Relaxed structures: Ti3VRu2Si4

A uniaxial stress strained Ti3VRu2Si4 along [010]. Positive strain is tensile. Indices refer to the conventional cell of the ordered crystal (Amm2). On the tetragonal axes of the simpler crystal in which V and Ti aren't told apart, [010] is of the type <110>. The atoms and the rest of the lattice relaxed, so that the only stress is the imposed one.

Ti3VRu2Si4 (Amm2), spin-polarized, relaxed in PBEsol (Quantum ESPRESSO):
{"group": "Amm2", "cell": {"a": 3.733, "b": 8.741, "c": 8.575}, "sites": [["Ru", "4e", 0.5, 0.2461, 0.2539], ["Si", "2b", 0.5, 0, 0.1344], ["Si", "2b", 0.5, 0, 0.8545], ["Si", "4e", 0.5, 0.1355, 0.5076], ["Ti", "2a", 0, 0, 0.3365], ["Ti", "4d", 0, 0.1677, 0.9947], ["V", "2a", 0, 0, 0.6621]]}

Ti3VRu2Si4 (Amm2), -1.5% uniaxial strain along [010], spin-polarized, relaxed in r2SCAN (VASP):
{"group": "Amm2", "cell": {"a": 3.852, "b": 8.608, "c": 8.599}, "sites": [["Ru", "4e", 0.5, 0.2458, 0.2544], ["Si", "2b", 0.5, 0, 0.1333], ["Si", "2b", 0.5, 0, 0.8542], ["Si", "4e", 0.5, 0.1359, 0.5083], ["Ti", "2a", 0, 0, 0.3336], ["Ti", "4d", 0, 0.1692, 0.9955], ["V", "2a", 0, 0, 0.6625]]}

Ti3VRu2Si4 (Amm2), -1.5% uniaxial strain along [010], spin-polarized, relaxed in PBEsol (Quantum ESPRESSO):
{"group": "Amm2", "cell": {"a": 3.776, "b": 8.61, "c": 8.576}, "sites": [["Ru", "4e", 0.5, 0.2462, 0.2539], ["Si", "2b", 0.5, 0, 0.1339], ["Si", "2b", 0.5, 0, 0.8545], ["Si", "4e", 0.5, 0.1359, 0.5078], ["Ti", "2a", 0, 0, 0.3356], ["Ti", "4d", 0, 0.1681, 0.9948], ["V", "2a", 0, 0, 0.6629]]}

Ti3VRu2Si4 (Amm2), +1.5% uniaxial strain along [010], spin-polarized, relaxed in r2SCAN (VASP):
{"group": "Amm2", "cell": {"a": 3.807, "b": 8.87, "c": 8.551}, "sites": [["Ru", "4e", 0.5, 0.2458, 0.2542], ["Si", "2b", 0.5, 0, 0.1342], ["Si", "2b", 0.5, 0, 0.8527], ["Si", "4e", 0.5, 0.1343, 0.5082], ["Ti", "2a", 0, 0, 0.3352], ["Ti", "4d", 0, 0.1693, 0.9954], ["V", "2a", 0, 0, 0.6622]]}

Ti3VRu2Si4 (Amm2), +1.5% uniaxial strain along [010], spin-polarized, relaxed in PBEsol (Quantum ESPRESSO):
{"group": "Amm2", "cell": {"a": 3.701, "b": 8.872, "c": 8.565}, "sites": [["Ru", "4e", 0.5, 0.2458, 0.2541], ["Si", "2b", 0.5, 0, 0.1343], ["Si", "2b", 0.5, 0, 0.854], ["Si", "4e", 0.5, 0.1348, 0.5079], ["Ti", "2a", 0, 0, 0.3371], ["Ti", "4d", 0, 0.1678, 0.9944], ["V", "2a", 0, 0, 0.6617]]}

Ti3VRu2Si4 (Amm2), +3% uniaxial strain along [010], spin-polarized, relaxed in r2SCAN (VASP):
{"group": "Amm2", "cell": {"a": 3.783, "b": 9.001, "c": 8.533}, "sites": [["Ru", "4e", 0.5, 0.2459, 0.2541], ["Si", "2b", 0.5, 0, 0.1343], ["Si", "2b", 0.5, 0, 0.8523], ["Si", "4e", 0.5, 0.1337, 0.5081], ["Ti", "2a", 0, 0, 0.3359], ["Ti", "4d", 0, 0.1695, 0.9955], ["V", "2a", 0, 0, 0.6621]]}

Ti3VRu2Si4 (Amm2), +3% uniaxial strain along [010], spin-polarized, relaxed in PBEsol (Quantum ESPRESSO):
{"group": "Amm2", "cell": {"a": 3.658, "b": 9.003, "c": 8.567}, "sites": [["Ru", "4e", 0.5, 0.2452, 0.2543], ["Si", "2b", 0.5, 0, 0.1337], ["Si", "2b", 0.5, 0, 0.8539], ["Si", "4e", 0.5, 0.134, 0.5083], ["Ti", "2a", 0, 0, 0.3374], ["Ti", "4d", 0, 0.1682, 0.9943], ["V", "2a", 0, 0, 0.6613]]}

Ti3VRu2Si4 (Amm2), +3% uniaxial strain along [010], other dimensions held, spin-polarized, relaxed in r2SCAN (VASP):
{"group": "Amm2", "cell": {"a": 3.83, "b": 9.001, "c": 8.573}, "sites": [["Ru", "4e", 0.5, 0.2459, 0.2543], ["Si", "2b", 0.5, 0, 0.1347], ["Si", "2b", 0.5, 0, 0.8522], ["Si", "4e", 0.5, 0.1342, 0.5082], ["Ti", "2a", 0, 0, 0.3357], ["Ti", "4d", 0, 0.1696, 0.9951], ["V", "2a", 0, 0, 0.662]]}

Ti3VRu2Si4 (Amm2), +3% uniaxial strain along [010], other dimensions held, spin-polarized, relaxed in PBEsol (Quantum ESPRESSO):
{"group": "Amm2", "cell": {"a": 3.734, "b": 9.003, "c": 8.575}, "sites": [["Ru", "4e", 0.5, 0.2456, 0.2545], ["Si", "2b", 0.5, 0, 0.1348], ["Si", "2b", 0.5, 0, 0.8531], ["Si", "4e", 0.5, 0.1346, 0.5084], ["Ti", "2a", 0, 0, 0.3379], ["Ti", "4d", 0, 0.1682, 0.9936], ["V", "2a", 0, 0, 0.6611]]}
